SrZn2CO (P3m1)

The starting structure is that of SrZn2P2 (P-3m1), with P replaced by equal parts of C and O in one ordered arrangement.

How was it computed?
We optimised the atoms and lattice with plane-wave PBEsol in VASP, keeping the symmetry. For comparison we relaxed it with the machine-learned potential SevenNet-l3i5.

Computing times, on virtual CPUs of a shared server
Method | k-points | One run
PBEsol (VASP) | 13×13×6 | 1.8 min on 1 CPU
SevenNet-l3i5 | n/a | under 1 s on 1 CPU
One run is the wall time to compute the 5-atom cell from scratch, at fixed geometry with those k-points, plus any analysis of its bands, orbitals and charges, which differs between methods.

A machine-learned potential finds that this structure, once disturbed, distorts and gains at least 118 meV per atom. The density of states is a broadened average over interpolated bands, and can be 20% or more from the value at the Fermi level itself. The formation energy's elemental references include diamond-cubic C.

Where are the atoms?
The crystal is trigonal, P3m1 (No. 156), with a = 3.584 Å, c = 6.427 Å. Its sites are C 1a (0, 0, 0.292); O 1b (1/3, 2/3, 0.769); Zn 1b (1/3, 2/3, 0.338), 1a (0, 0, 0.603); Sr 1c (2/3, 1/3, 0.999).

What is known of its stability?
At 0 K, SevenNet-l3i5 finds it unstable against strain.

What does the calculation predict?
Formation energy (eV/atom): PBEsol gives −0.485, SevenNet-l3i5 gives −0.472
Volume per atom (Å³): PBEsol gives 14.30, SevenNet-l3i5 gives 14.90
Density of states at E_F (states/eV per atom): PBEsol gives 0.13

It has no band gap in PBEsol.